Computed properties of InAuSb2 (P-4m2)

This crystal was modelled from InGaSb2 (P-4m2; itself made from GaSb by substitution) by replacing Ga by Au.

PBE: plane-wave DFT (our DFT code), gave the structure
PET-MAD-S 1.6: machine-learned potential, relaxed for itself
r2SCAN: meta-GGA DFT (our DFT code), relaxed for itself

Computing times, on virtual CPUs of a shared Intel Xeon (Granite Rapids) server
Method | k-points | One run
PBE (our DFT code) | 8×8×6 | 68 s on 1 CPU
r2SCAN (our DFT code) | 8×8×6 | 84 s on 1 CPU
HSE06 (our DFT code) | 5×5×3 | 2.4 min on 1 CPU
PET-MAD-S 1.6 | n/a | under 1 s on 1 CPU
One run is the wall time to compute the 4-atom cell from scratch, at fixed geometry with those k-points, plus any analysis of its bands, orbitals and charges, which differs between methods.

A machine-learned potential finds that this structure, once disturbed, distorts and gains at least 40 meV per atom. The density of states is a broadened average over interpolated bands, and can be 20% or more from the value at the Fermi level itself. The Fermi velocity is from interpolated bands, which at times puts it 10 to 20% too low.

The crystal is tetragonal, P-4m2 (No. 115), with a = 4.632 Å, c = 6.205 Å. Its sites are Au 1a (0, 0, 0); In 1c (1/2, 1/2, 1/2); Sb 2g (0, 1/2, 0.222).

Property | PBE | PET-MAD-S 1.6 | r2SCAN
Formation energy (eV/atom) | 0.036 | 0.029 | 0.006
Volume per atom (Å³) | 33.28 | 31.79 | 32.07
Bulk modulus (GPa) | 44 | 40 | 53
Density of states at E_F (states/eV per atom) | 0.53 | n/a | 0.48
Shear modulus (GPa) | 7 | 3 | 8
Debye temperature from elasticity (K) | 103 | 71 | 113
Highest phonon at Γ (cm⁻¹) | 153 | 170 | 163
Mean Fermi velocity (10⁵ m/s) | 6.4 | n/a | 7.0

It has no band gap in PBE. Local-orbital LDA in the program SIESTA disagrees on the formation energy, giving 0.195 eV/atom.

At 0 K, PBE finds no imaginary vibration at the zone centre, though local-orbital LDA in the program SIESTA finds almost no stiffness against one strain. In PBE it is unstable against its elements.